Trigonal PtNiS2 from first principles

PtNiS2 was built from PtNiTe2 (R3m; itself made from PtTe by substitution) by replacing Te by S.

Method
GPAW relaxed the cell in PBE+D3(BJ), with GPAW's PBE PAW data sets, plane waves to 600 eV, Gaussian smearing of 0.1 eV, D3(BJ) dispersion. A copy was also relaxed with LDA (VASP).

Computing times, on virtual CPUs of a shared server
Method | k-points | One run
PBE+D3(BJ) (GPAW) | 10×10×10 | 3.7 min on 4 CPUs
LDA (VASP) | 10×10×10 | not given
r2SCAN+rVV10 (VASP) | 10×10×10 | not given
One run is the wall time to compute the 4-atom cell from scratch, at fixed geometry with those k-points, plus any analysis of its bands, orbitals and charges, which differs between methods.

The density of states is a broadened average over interpolated bands, and can be 20% or more from the value at the Fermi level itself. The properties listed below are for a state with no moment on Ni. The formation energy's elemental references include the S8 molecule. The Fermi velocity is from interpolated bands, which at times puts it 10 to 20% too low.

Structure
The crystal is trigonal (R3m). Its primitive cell in extended XYZ format, in Å:
4
Lattice="1.7379 3.0102 0 -1.7379 3.0102 0 0 -2.0068 6.0355" pbc="T T T"
Ni 0 2.007 5.133
S 0 4.014 4.316
S 0 0 1.881
Pt 0 2.007 0.742

Properties
Method | Formation energy (eV/atom) | Volume per atom (Å³) | Density of states at E_F (states/eV per atom) | Mean Fermi velocity (10⁵ m/s)
PBE+D3(BJ) | −0.304 | 15.79 | 0.58 | 5.0
LDA | −0.373 | 15.40 | 0.56 | 5.1

It has no band gap in PBE+D3(BJ), and the states at the Fermi level are mainly Ni d, S p and Pt d.